Monoclinic Co6Ni2Si3Ge from first principles

Co6Ni2Si3Ge was built from Co3NiGe2 (Pm; itself made from Co2Ge by substitution) by replacing 75% of the Ge by Si in an ordered pattern.

We optimised the atoms and lattice with plane-wave r2SCAN in VASP, keeping the symmetry. For comparison we relaxed it with PBEsol (VASP) and the machine-learned potential MACE-MPA-0.

Computing times, on virtual CPUs of a shared Intel Xeon server
Method | k-points | One run
r2SCAN (VASP) | 6×8×4 | 7.6 min on 16 CPUs
PBEsol (VASP) | 6×8×4 | 3 min on 8 CPUs
SCAN (VASP) | 6×8×4 | 14 min on 8 CPUs
MACE-MPA-0 | n/a | under 1 s on 1 CPU
One run is the wall time to compute the 12-atom cell from scratch, at fixed geometry with those k-points, plus any analysis of its bands, orbitals and charges, which differs between methods.

r2SCAN tends to overstate a metal's moments. The spins were started parallel, and another order may lie lower.

The crystal is monoclinic, Pm (No. 6), with a = 4.895 Å, b = 3.729 Å, c = 7.054 Å, β = 90.9°. Its sites are Co 1a (0.458, 0, 0.024), 1a (0.960, 0, 0.964), 1a (0.318, 0, 0.685), 1a (0.837, 0, 0.322), 1b (0.536, 1/2, 0.471), 1b (0.181, 1/2, 0.187); Ni 1b (0.669, 1/2, 0.809), 1b (0.040, 1/2, 0.535); Si 1a (0.787, 0, 0.641), 1b (0.204, 1/2, 0.861), 1a (0.304, 0, 0.352); Ge 1b (0.706, 1/2, 0.148).

Property | Method and value
Formation energy (eV/atom) | r2SCAN gives −0.313, PBEsol gives −0.476, MACE-MPA-0 gives −0.406
Spin moment per atom (μB) | r2SCAN gives 0.39, PBEsol gives 0.17
Volume per atom (Å³) | r2SCAN gives 10.73, PBEsol gives 10.57, MACE-MPA-0 gives 10.91
Bulk modulus (GPa) | MACE-MPA-0 gives 215

It has no band gap in r2SCAN, and the states at the Fermi level are mainly Co d.

At 0 K, MACE-MPA-0 finds no imaginary vibration in a supercell of 48 atoms. Its r2SCAN energy of mixing from Co3NiGe2 and Co3NiSi2 in the Pm structure is +8 meV/atom.